Relaxed structures: Ag2HgGeS3Te

In Ag2HgGeS3Te, one Te atom in 4 was replaced by P, Cl or Bi. All runs used one cell of 32 atoms, in which the atoms and the lattice relaxed.

Ag2HgGeS3Te (Cm), relaxed in HISS:
{"group": "Cm", "cell": {"a": 8.272, "b": 8.019, "c": 7.24, "beta": 123.74}, "sites": [["Ag", "4b", 0.497, 0.2841, 0.0013], ["Ge", "2a", 0.0377, 0, 0.5401], ["Hg", "2a", 0.0131, 0.5, 0.5182], ["S", "2a", 0.1435, 0, 0.3184], ["S", "4b", 0.1318, 0.2236, 0.7576], ["Te", "2a", 0.167, 0.5, 0.2665]]}

P substituting for Te in Ag2HgGeS3Te (Cm), 1 in 4, spin-polarized, relaxed in r2SCAN:
32
Lattice="8.2783 0 -0.0011 -4.0721 7.9708 5.9181 -4.0721 -7.9708 5.9181" pbc="T T T"
P 4.518 0 1.542
S -0.05 0 1.957
Hg 2.539 0 2.976
Hg -1.886 -3.979 3.122
Ge -1.995 0 3.052
Hg -1.886 3.979 3.122
Ge 2.237 -3.982 3.172
Ge 2.237 3.982 3.172
S 2.131 -5.773 4.532
S 2.019 -2.183 4.478
S -2.111 -1.764 4.48
S -2.111 1.764 4.48
S 2.019 2.183 4.478
S 2.131 5.773 4.532
Ag 4.16 -6.391 5.94
Ag -0.106 -2.358 5.903
Ag 4.029 -1.596 5.87
Ag 4.029 1.596 5.87
Ag -0.106 2.358 5.903
Ag 4.16 6.391 5.94
Ag 0.086 -5.952 6.112
Ag 0.086 5.952 6.112
Te -3.773 -3.96 7.364
Te 0.412 0 7.386
Te -3.773 3.96 7.364
S -0.014 -4.036 7.778
S -4.121 0 7.818
S -0.014 4.036 7.778
Hg -1.791 0 9.028
Ge -5.927 0 9.12
S -6.037 -1.782 10.479
S -6.037 1.782 10.479

P substituting for Te in Ag2HgGeS3Te (Cm), 1 in 4, spin-polarized, relaxed in PBEsol (doubtful):
32
Lattice="8.2202 0 -0.0057 -4.0468 7.8981 5.8144 -4.0468 -7.8981 5.8144" pbc="T T T"
P 4.46 0 1.449
S -0.02 0 1.907
Hg 2.54 0 2.943
Ge -2.006 0 2.957
Hg -1.894 -3.952 3.09
Ge 2.226 -3.961 3.105
Hg -1.894 3.952 3.09
Ge 2.226 3.961 3.105
S 2.011 -2.148 4.42
S -2.106 -1.76 4.42
S -2.106 1.76 4.42
S 2.011 2.148 4.42
S -1.954 -6.114 4.519
S 2.102 -5.741 4.501
S 2.102 5.741 4.501
S -1.954 6.114 4.519
Ag 4.136 -6.333 5.828
Ag -0.104 -2.312 5.758
Ag 4.006 -1.581 5.765
Ag 4.006 1.581 5.765
Ag -0.104 2.312 5.758
Ag 4.136 6.333 5.828
Ag 0.075 -5.856 6.012
Ag 0.075 5.856 6.012
Te -3.777 -3.926 7.208
Te 0.385 0 7.222
Te -3.777 3.926 7.208
S 0.003 -3.949 7.601
S 0.003 3.949 7.601
S -4.065 0 7.657
Hg -1.767 0 8.916
Ge -5.891 0 8.956

Cl substituting for Te in Ag2HgGeS3Te (Cm), 1 in 4, relaxed in r2SCAN:
32
Lattice="8.5227 0 0.0672 -4.1423 8.122 5.808 -4.1423 -8.122 5.808" pbc="T T T"
S -0.119 0 1.793
Cl 4.876 0 1.881
Ge 2.358 -4.069 3.149
Ge 2.358 4.069 3.149
Ge -1.861 0 3.162
Hg 1.807 0 3.554
S -2.034 -1.828 4.412
S -2.034 1.828 4.412
S 2.212 -5.885 4.49
S 2.212 5.885 4.49
S 2.255 -2.289 4.555
S 2.255 2.289 4.555
Ag 0.005 -5.637 5.683
Ag 0.005 5.637 5.683
Ag 4.285 -6.405 5.793
Ag -0.006 -2.389 5.844
Ag -0.006 2.389 5.844
Ag 4.285 6.405 5.793
Ag 4.356 -1.702 5.869
Ag 4.356 1.702 5.869
Te -3.751 -4.088 7.261
Te 0.499 0 7.292
Te -3.751 4.088 7.261
S 0.071 -4.151 7.683
S -4.171 0 7.662
S 0.071 4.151 7.683
Hg -6.09 -3.982 8.735
Hg -6.09 3.982 8.735
Hg -1.813 0 8.832
Ge -6.021 0 8.904
S -6.179 -1.787 10.267
S -6.179 1.787 10.267

Cl substituting for Te in Ag2HgGeS3Te (Cm), 1 in 4, relaxed in PBEsol:
32
Lattice="8.4235 0 0.073 -4.0897 8.0218 5.7536 -4.0897 -8.0218 5.7536" pbc="T T T"
S -0.125 0 1.737
Cl 4.763 0 1.927
Hg -1.921 -4.057 2.976
Hg -1.921 4.057 2.976
Ge 2.342 -4.01 3.096
Ge 2.342 4.01 3.096
Ge -1.851 0 3.16
Hg 1.747 0 3.467
S -1.997 -1.833 4.445
S -1.997 1.833 4.445
S 2.181 -5.838 4.459
S 2.25 -2.216 4.522
S 2.25 2.216 4.522
S 2.181 5.838 4.459
Ag 0.009 -5.516 5.591
Ag 0.009 5.516 5.591
Ag 4.229 -6.337 5.721
Ag 4.229 6.337 5.721
Ag 0.049 -2.358 5.785
Ag 4.301 -1.733 5.842
Ag 4.301 1.733 5.842
Ag 0.049 2.358 5.785
Te -3.738 -4.07 7.177
Te 0.474 0 7.205
Te -3.738 4.07 7.177
S -4.092 0 7.536
S 0.124 -4.101 7.576
S 0.124 4.101 7.576
Ge -5.941 0 8.802
Hg -1.804 0 8.759
S -6.104 -1.787 10.196
S -6.104 1.787 10.196

Cl substituting for Te in Ag2HgGeS3Te (Cm), 1 in 4, relaxed in HSE06:
32
Lattice="8.4827 0 0.0647 -4.1251 8.1784 5.8793 -4.1251 -8.1784 5.8793" pbc="T T T"
S -0.145 0 1.805
Cl 4.848 0 1.963
Hg -2.007 -4.134 3.019
Hg -2.007 4.134 3.019
Ge 2.335 -4.075 3.165
Ge -1.854 0 3.221
Ge 2.335 4.075 3.165
Hg 1.744 0 3.544
S 2.236 -5.899 4.492
S 2.266 -2.266 4.541
S -1.991 -1.831 4.468
S -1.991 1.831 4.468
S 2.266 2.266 4.541
S 2.236 5.899 4.492
Ag 0.038 -5.696 5.73
Ag 0.038 5.696 5.73
Ag 4.299 -6.383 5.895
Ag 0.069 -2.348 5.949
Ag -4.121 -1.769 5.89
Ag -4.121 1.769 5.89
Ag 0.069 2.348 5.949
Ag 4.299 6.383 5.895
Te -3.79 -4.108 7.401
Te 0.455 0 7.442
Te -3.79 4.108 7.401
S 0.044 -4.189 7.743
S -4.191 0 7.728
S 0.044 4.189 7.743
Ge -6.011 0 9.018
Hg -1.889 0 8.951
S -6.143 -1.8 10.357
S -6.143 1.8 10.357

Bi substituting for Te in Ag2HgGeS3Te (Cm), 1 in 4, spin-polarized, relaxed in r2SCAN:
32
Lattice="8.4036 0 0.0487 -4.0984 7.9949 5.9175 -4.0984 -7.9949 5.9175" pbc="T T T"
Bi 4.598 0 1.281
S -0.022 0 1.99
Hg 2.423 0 2.976
Hg -1.806 -3.908 3.143
Hg -1.806 3.908 3.143
Ge 2.326 -3.948 3.233
Ge -1.91 0 3.181
Ge 2.326 3.948 3.233
S 2.194 -5.781 4.551
S 2.105 -2.195 4.591
S -2.009 -1.772 4.609
S -2.009 1.772 4.609
S 2.105 2.195 4.591
S 2.194 5.781 4.551
Ag -0.043 -5.49 5.77
Ag -0.043 5.49 5.77
Ag 4.162 -1.618 5.894
Ag 4.162 1.618 5.894
Ag 4.171 -6.374 6.038
Ag 4.171 6.374 6.038
Ag 0.008 -2.432 6.051
Ag 0.008 2.432 6.051
Te -3.706 -3.962 7.412
Te 0.427 0 7.437
Te -3.706 3.962 7.412
S -4.184 0 7.82
S 0.092 -4.152 7.9
S 0.092 4.152 7.9
Hg -1.847 0 9.005
Ge -6.009 0 9.095
S -6.2 -1.799 10.436
S -6.2 1.799 10.436

Bi substituting for Te in Ag2HgGeS3Te (Cm), 1 in 4, spin-polarized, relaxed in PBEsol:
32
Lattice="8.3378 0 0.048 -4.0662 7.9041 5.8166 -4.0662 -7.9041 5.8166" pbc="T T T"
Bi 4.548 0 1.196
S 0.035 0 1.934
Hg 2.449 0 2.986
Hg -1.775 -3.877 3.116
Ge -1.884 0 3.089
Hg -1.775 3.877 3.116
Ge 2.311 -3.903 3.163
Ge 2.311 3.903 3.163
S 2.153 -5.727 4.527
S 2.092 -2.143 4.544
S 2.092 2.143 4.544
S 2.153 5.727 4.527
S -1.985 -1.765 4.553
S -1.985 1.765 4.553
Ag -0.073 -5.437 5.667
Ag -0.073 5.437 5.667
Ag 4.148 -1.602 5.779
Ag 4.148 1.602 5.779
Ag 4.124 -6.307 5.933
Ag 0.013 -2.412 5.947
Ag 0.013 2.412 5.947
Ag 4.124 6.307 5.933
Te -3.688 -3.918 7.245
Te -3.688 3.918 7.245
Te 0.37 0 7.279
S 0.129 -4.118 7.735
S -4.129 0 7.65
S 0.129 4.118 7.735
Ge -5.974 0 8.909
Hg -1.851 0 8.916
S -6.18 -1.797 10.28
S -6.18 1.797 10.28

Bi substituting for Te in Ag2HgGeS3Te (Cm), 1 in 4, spin-polarized, relaxed in HSE06:
32
Lattice="8.3887 0 0.0517 -4.0894 8.0333 5.9831 -4.0894 -8.0333 5.9831" pbc="T T T"
Bi 4.55 0 1.389
S -0.07 0 1.973
Hg 2.309 0 3.002
Hg -1.919 -3.927 3.158
Ge -1.917 0 3.237
Hg -1.919 3.927 3.158
Ge 2.313 -3.975 3.275
Ge 2.313 3.975 3.275
S 2.221 -5.815 4.573
S 2.154 -2.214 4.62
S -1.968 -1.787 4.635
S -1.968 1.787 4.635
S 2.154 2.214 4.62
S 2.221 5.815 4.573
Ag 0.01 -5.571 5.833
Ag 0.01 5.571 5.833
Ag 4.223 -1.721 5.994
Ag 4.223 1.721 5.994
Ag 4.22 -6.335 6.11
Ag 0.079 -2.367 6.112
Ag 0.079 2.367 6.112
Ag 4.22 6.335 6.11
Te -3.742 -3.994 7.572
Te 0.401 0 7.589
Te -3.742 3.994 7.572
S 0.053 -4.157 7.95
S -4.205 0 7.884
S 0.053 4.157 7.95
Hg -1.922 0 9.092
Ge -6.002 0 9.204
S -6.154 -1.809 10.529
S -6.154 1.809 10.529

Bi substituting for Te in Ag2HgGeS3Te (Cm), 1 in 4, spin-polarized, relaxed in HISS:
32
Lattice="8.329 0 0.0458 -4.0645 7.968 5.9997 -4.0645 -7.968 5.9997" pbc="T T T"
Bi 4.504 0 1.434
S -0.076 0 1.99
Hg 2.267 0 3.031
Hg -1.931 -3.904 3.158
Hg -1.931 3.904 3.158
Ge 2.293 -3.942 3.276
Ge -1.902 0 3.254
Ge 2.293 3.942 3.276
S 2.21 -5.765 4.562
S 2.142 -2.198 4.617
S -1.954 -1.776 4.629
S -1.954 1.776 4.629
S 2.142 2.198 4.617
S 2.21 5.765 4.562
Ag 0.019 -5.536 5.846
Ag 0.019 5.536 5.846
Ag 4.202 -1.712 6.013
Ag 4.202 1.712 6.013
Ag 4.199 -6.289 6.114
Ag 0.081 -2.343 6.121
Ag 0.081 2.343 6.121
Ag 4.199 6.289 6.114
Te -3.729 -3.968 7.611
Te 0.39 0 7.623
Te -3.729 3.968 7.611
S -4.185 0 7.92
S 0.038 -4.128 7.973
S 0.038 4.128 7.973
Hg -1.924 0 9.114
Ge -5.969 0 9.227
S -6.112 -1.793 10.54
S -6.112 1.793 10.54
